Relaxed structures: Ca5InGa2

One point defect at a time was put into Ca5InGa2: Ca vacancy (14-fold site); Ca-on-Ga antisite; In interstitial. The perfect cell has 32 atoms. Its lattice was held, and the atoms relaxed.

Ca5InGa2 (Fmmm), relaxed in r2SCAN:
{"group": "Fmmm", "cell": {"a": 11.399, "b": 11.399, "c": 14.975}, "sites": [["Ca", "8e", 0.25, 0.25, 0], ["Ca", "16m", 0, 0.1794, 0.3603], ["Ca", "16n", 0.1797, 0, 0.1397], ["Ga", "8g", 0.1082, 0, 0.5], ["Ga", "8h", 0, 0.108, 0], ["In", "8f", 0.25, 0.25, 0.25]]}

Ca5InGa2 (Fmmm), relaxed in PBEsol:
{"group": "Fmmm", "cell": {"a": 11.276, "b": 11.276, "c": 14.769}, "sites": [["Ca", "8e", 0.25, 0.25, 0], ["Ca", "16m", 0, 0.1769, 0.3591], ["Ca", "16n", 0.1771, 0, 0.141], ["Ga", "8g", 0.1105, 0, 0.5], ["Ga", "8h", 0, 0.1103, 0], ["In", "8f", 0.25, 0.25, 0.25]]}

Ca5InGa2 (Fmmm), relaxed in r2SCAN+SOC:
{"group": "Fmmm", "cell": {"a": 11.411, "b": 11.411, "c": 14.938}, "sites": [["Ca", "8e", 0.25, 0.25, 0], ["Ca", "16m", 0, 0.18, 0.3603], ["Ca", "16n", 0.1801, 0, 0.1397], ["Ga", "8g", 0.1077, 0, 0.5], ["Ga", "8h", 0, 0.1077, 0], ["In", "8f", 0.25, 0.25, 0.25]]}

A neutral Ca vacancy (14-fold site) in Ca5InGa2 (Fmmm), 32-atom cell, relaxed in r2SCAN:
{"group": "C2/m", "cell": {"a": 11.399, "b": 14.975, "c": 11.399, "beta": 90.0}, "sites": [["Ca", "2b", 0, 0.5, 0], ["Ca", "2c", 0, 0, 0.5], ["Ca", "2d", 0, 0.5, 0.5], ["Ca", "8j", 0.0644, 0.1328, 0.2372], ["Ca", "8j", 0.068, 0.3579, 0.7476], ["Ca", "8j", 0.237, 0.1339, 0.9369], ["Ca", "8j", 0.2492, 0.3588, 0.4304], ["Ga", "4i", 0.14, 0.5, 0.249], ["Ga", "4i", 0.1483, 0, 0.7395], ["Ga", "4i", 0.2392, 0.5, 0.851], ["Ga", "4i", 0.2489, 0, 0.3605], ["In", "4g", 0, 0.2635, 0], ["In", "4h", 0, 0.2481, 0.5]]}

A neutral Ca vacancy (14-fold site) in Ca5InGa2 (Fmmm), 32-atom cell, relaxed in PBEsol:
{"group": "C2/m", "cell": {"a": 11.276, "b": 14.769, "c": 11.276, "beta": 90.0}, "sites": [["Ca", "2b", 0, 0.5, 0], ["Ca", "2c", 0, 0, 0.5], ["Ca", "2d", 0, 0.5, 0.5], ["Ca", "8j", 0.0676, 0.1342, 0.2377], ["Ca", "8j", 0.0719, 0.3563, 0.7464], ["Ca", "8j", 0.2368, 0.1351, 0.9342], ["Ca", "8j", 0.2482, 0.3572, 0.4263], ["Ga", "4i", 0.1369, 0.5, 0.2481], ["Ga", "4i", 0.146, 0, 0.7398], ["Ga", "4i", 0.2388, 0.5, 0.8531], ["Ga", "4i", 0.2488, 0, 0.364], ["In", "4g", 0, 0.2644, 0], ["In", "4h", 0, 0.2469, 0.5]]}

A neutral Ca-on-Ga antisite in Ca5InGa2 (Fmmm), 32-atom cell, relaxed in r2SCAN (doubtful: the result may have an error that comes from the set-up or the analysis):
{"group": "Cmm2", "cell": {"a": 11.399, "b": 14.975, "c": 11.399}, "sites": [["Ca", "2b", 0, 0.5, 0.9163], ["Ca", "4d", 0.2195, 0, 0.0048], ["Ca", "4d", 0.2485, 0, 0.4975], ["Ca", "4e", 0, 0.1406, 0.5639], ["Ca", "4e", 0, 0.1482, 0.9106], ["Ca", "4e", 0, 0.3276, 0.1164], ["Ca", "4e", 0, 0.3665, 0.4344], ["Ca", "8f", 0.1819, 0.1379, 0.2511], ["Ca", "8f", 0.1837, 0.3593, 0.738], ["Ga", "2a", 0, 0, 0.143], ["Ga", "2a", 0, 0, 0.3583], ["Ga", "2b", 0, 0.5, 0.6494], ["Ga", "4d", 0.1093, 0.5, 0.23], ["Ga", "4d", 0.1103, 0, 0.7444], ["In", "4c", 0.25, 0.25, 0.4911], ["In", "4c", 0.25, 0.25, 0.9954]]}

A neutral Ca-on-Ga antisite in Ca5InGa2 (Fmmm), 32-atom cell, relaxed in PBEsol (doubtful: the result may have an error that comes from the set-up or the analysis):
{"group": "Cmm2", "cell": {"a": 11.276, "b": 14.769, "c": 11.276}, "sites": [["Ca", "2b", 0, 0.5, 0.9151], ["Ca", "4d", 0.2209, 0, 0.0042], ["Ca", "4d", 0.2485, 0, 0.497], ["Ca", "4e", 0, 0.1418, 0.5661], ["Ca", "4e", 0, 0.1486, 0.9101], ["Ca", "4e", 0, 0.3275, 0.1163], ["Ca", "4e", 0, 0.3654, 0.433], ["Ca", "8f", 0.1804, 0.1388, 0.2509], ["Ca", "8f", 0.1819, 0.358, 0.7385], ["Ga", "2a", 0, 0, 0.141], ["Ga", "2a", 0, 0, 0.3603], ["Ga", "2b", 0, 0.5, 0.6478], ["Ga", "4d", 0.1107, 0.5, 0.231], ["Ga", "4d", 0.1122, 0, 0.7445], ["In", "4c", 0.25, 0.25, 0.4913], ["In", "4c", 0.25, 0.25, 0.9955]]}

A neutral In interstitial in Ca5InGa2 (Fmmm), 32-atom cell, relaxed in r2SCAN:
{"group": "Amm2", "cell": {"a": 11.399, "b": 11.399, "c": 14.975}, "sites": [["Ca", "4c", 0.1779, 0, 0.3928], ["Ca", "4c", 0.1866, 0, 0.1084], ["Ca", "4c", 0.2811, 0, 0.8748], ["Ca", "4c", 0.3249, 0, 0.6148], ["Ca", "4d", 0, 0.1796, 0.8847], ["Ca", "4d", 0, 0.1848, 0.6078], ["Ca", "4e", 0.5, 0.1849, 0.3961], ["Ca", "4e", 0.5, 0.1881, 0.1241], ["Ca", "8f", 0.247, 0.2447, 0.2503], ["Ga", "4c", 0.1062, 0, 0.7362], ["Ga", "4c", 0.3924, 0, 0.2566], ["Ga", "4d", 0, 0.1068, 0.2489], ["Ga", "4e", 0.5, 0.1079, 0.7648], ["In", "2b", 0.5, 0, 0.9738], ["In", "8f", 0.2498, 0.2489, 0.0012]]}

A neutral In interstitial in Ca5InGa2 (Fmmm), 32-atom cell, relaxed in PBEsol:
{"group": "Amm2", "cell": {"a": 11.276, "b": 11.276, "c": 14.769}, "sites": [["Ca", "4c", 0.1761, 0, 0.3943], ["Ca", "4c", 0.1844, 0, 0.1075], ["Ca", "4c", 0.2808, 0, 0.875], ["Ca", "4c", 0.3281, 0, 0.6139], ["Ca", "4d", 0, 0.1766, 0.8852], ["Ca", "4d", 0, 0.1847, 0.6054], ["Ca", "4e", 0.5, 0.1811, 0.3972], ["Ca", "4e", 0.5, 0.1899, 0.125], ["Ca", "8f", 0.2465, 0.2445, 0.2505], ["Ga", "4c", 0.1077, 0, 0.7335], ["Ga", "4c", 0.3904, 0, 0.2558], ["Ga", "4d", 0, 0.1088, 0.2493], ["Ga", "4e", 0.5, 0.1092, 0.7672], ["In", "2b", 0.5, 0, 0.9764], ["In", "8f", 0.2514, 0.2479, 0.0008]]}

A neutral In interstitial in Ca5InGa2 (Fmmm), 32-atom cell, relaxed in r2SCAN+SOC:
{"group": "Amm2", "cell": {"a": 11.411, "b": 11.411, "c": 14.938}, "sites": [["Ca", "4c", 0.1785, 0, 0.3928], ["Ca", "4c", 0.1871, 0, 0.1086], ["Ca", "4c", 0.2805, 0, 0.8752], ["Ca", "4c", 0.325, 0, 0.6145], ["Ca", "4d", 0, 0.1797, 0.8846], ["Ca", "4d", 0, 0.1857, 0.6077], ["Ca", "4e", 0.5, 0.1851, 0.3963], ["Ca", "4e", 0.5, 0.1882, 0.124], ["Ca", "8f", 0.2472, 0.2448, 0.2504], ["Ga", "4c", 0.106, 0, 0.7358], ["Ga", "4c", 0.3928, 0, 0.2566], ["Ga", "4d", 0, 0.1066, 0.2492], ["Ga", "4e", 0.5, 0.1075, 0.7648], ["In", "2b", 0.5, 0, 0.9736], ["In", "8f", 0.2497, 0.249, 0.0011]]}
